Relaxed structures: MgCd2Zn3O6

In MgCd2Zn3O6, one Cd atom in 6 (site 2 of 2) was replaced by In or Sn. All runs used one cell of 36 atoms, in which the atoms and the lattice relaxed.

In substituting for Cd (site 2 of 2) in MgCd2Zn3O6 (Cm), 1 in 6, relaxed in r2SCAN:
36
Lattice="-2.0525 0 7.6611 6.1962 -5.0246 -0.0123 6.1962 5.0246 -0.0123" pbc="T T T"
Mg 9.602 -1.678 0.309
Mg 3.417 0 0.309
Mg 9.602 1.678 0.309
In 6.659 0 0.808
Cd 6.607 -3.396 0.87
Cd 6.607 3.396 0.87
O 7.85 -1.619 1.22
O 7.85 1.619 1.22
O 1.756 0 1.292
O 4.823 0 1.812
O 4.666 -3.348 1.888
O 4.666 3.348 1.888
Zn 4.706 -1.689 3.018
Zn 10.854 0 3.015
Zn 4.706 1.689 3.018
Cd 8.028 -1.71 3.428
Cd 8.028 1.71 3.428
Cd 1.774 0 3.468
O 3.053 -1.644 4.024
O 9.188 0 4.017
O 3.053 1.644 4.024
O 6.082 -1.676 4.457
O -0.156 0 4.485
O 6.082 1.676 4.457
Zn 6.076 0 5.526
Zn 6.024 -3.349 5.567
Zn 6.024 3.349 5.567
Zn 3.208 -1.695 5.945
Zn 9.408 0 5.939
Zn 3.208 1.695 5.945
O 4.195 -3.35 6.382
O 4.218 0 6.431
O 4.195 3.35 6.382
O 1.417 -1.676 6.873
O 7.598 0 6.871
O 1.417 1.676 6.873

In substituting for Cd (site 2 of 2) in MgCd2Zn3O6 (Cm), 1 in 6, relaxed in PBE:
36
Lattice="-2.0799 0 7.766 6.2729 -5.0915 -0.0141 6.2729 5.0915 -0.0141" pbc="T T T"
Mg 9.715 -1.698 0.316
Mg 3.45 0 0.316
Mg 9.715 1.698 0.316
In 6.734 0 0.818
Cd 6.69 -3.436 0.87
Cd 6.69 3.436 0.87
O 7.941 -1.637 1.241
O 7.941 1.637 1.241
O 1.764 0 1.307
O 4.877 0 1.833
O 4.73 -3.393 1.905
O 4.73 3.393 1.905
Zn 4.763 -1.718 3.06
Zn 10.995 0 3.051
Zn 4.763 1.718 3.06
Cd 8.128 -1.725 3.473
Cd 1.807 0 3.504
Cd 8.128 1.725 3.473
O 3.084 -1.671 4.077
O 9.306 0 4.068
O 3.084 1.671 4.077
O 6.163 -1.697 4.513
O -0.142 0 4.538
O 6.163 1.697 4.513
Zn 6.103 -3.395 5.638
Zn 6.152 0 5.603
Zn 6.103 3.395 5.638
Zn 3.237 -1.721 6.027
Zn 9.52 0 6.017
Zn 3.237 1.721 6.027
O 4.249 -3.395 6.465
O 4.266 0 6.521
O 4.249 3.395 6.465
O 1.43 -1.701 6.981
O 7.692 0 6.973
O 1.43 1.701 6.981

Sn substituting for Cd (site 2 of 2) in MgCd2Zn3O6 (Cm), 1 in 6, relaxed in r2SCAN:
36
Lattice="-2.117 0 7.5827 6.2587 -5.0225 -0.0472 6.2587 5.0225 -0.0472" pbc="T T T"
Mg 9.758 -1.679 0.205
Mg 9.758 1.679 0.205
Mg 3.379 0 0.27
Cd 6.667 -3.342 0.842
Cd 6.667 3.342 0.842
Sn 6.724 0 0.967
O 7.996 -1.62 1.054
O 7.996 1.62 1.054
O 1.694 0 1.231
O 4.729 -3.345 1.835
O 4.679 0 1.795
O 4.729 3.345 1.835
Zn 10.947 0 2.903
Zn 4.688 -1.675 2.964
Zn 4.688 1.675 2.964
Cd 8.037 -1.678 3.327
Cd 8.037 1.678 3.327
Cd 1.789 0 3.409
O 9.272 0 3.876
O 3.021 -1.678 3.971
O 3.021 1.678 3.971
O 6.088 -1.667 4.393
O -0.158 0 4.414
O 6.088 1.667 4.393
Zn 6.054 -3.348 5.464
Zn 6.107 0 5.474
Zn 6.054 3.348 5.464
Zn 9.509 0 5.79
Zn 3.231 -1.679 5.889
Zn 3.231 1.679 5.889
O 4.219 -3.348 6.27
O 4.219 3.348 6.27
O 4.264 0 6.497
O 7.707 0 6.708
O 1.414 -1.662 6.756
O 1.414 1.662 6.756

Sn substituting for Cd (site 2 of 2) in MgCd2Zn3O6 (Cm), 1 in 6, relaxed in PBE:
36
Lattice="-2.1278 0 7.7415 6.3114 -5.0877 -0.0424 6.3114 5.0877 -0.0424" pbc="T T T"
Mg 9.818 -1.695 0.243
Mg 9.818 1.695 0.243
Mg 3.416 0 0.298
Cd 6.722 -3.394 0.849
Cd 6.722 3.394 0.849
Sn 6.75 0 0.882
O 8.033 -1.618 1.136
O 8.033 1.618 1.136
O 1.715 0 1.274
O 4.774 0 1.843
O 4.765 -3.394 1.876
O 4.765 3.394 1.876
Zn 4.744 -1.713 3.036
Zn 11.049 0 2.982
Zn 4.744 1.713 3.036
Cd 8.127 -1.702 3.406
Cd 8.127 1.702 3.406
Cd 1.816 0 3.473
O 9.354 0 3.985
O 3.056 -1.696 4.058
O 3.056 1.696 4.058
O 6.168 -1.695 4.476
O -0.145 0 4.509
O 6.168 1.695 4.476
Zn 6.118 -3.393 5.584
Zn 6.182 0 5.567
Zn 6.118 3.393 5.584
Zn 9.581 0 5.93
Zn 3.239 -1.717 6.004
Zn 3.239 1.717 6.004
O 4.262 -3.393 6.412
O 4.262 3.393 6.412
O 4.304 0 6.547
O 1.42 -1.691 6.933
O 7.759 0 6.882
O 1.42 1.691 6.933
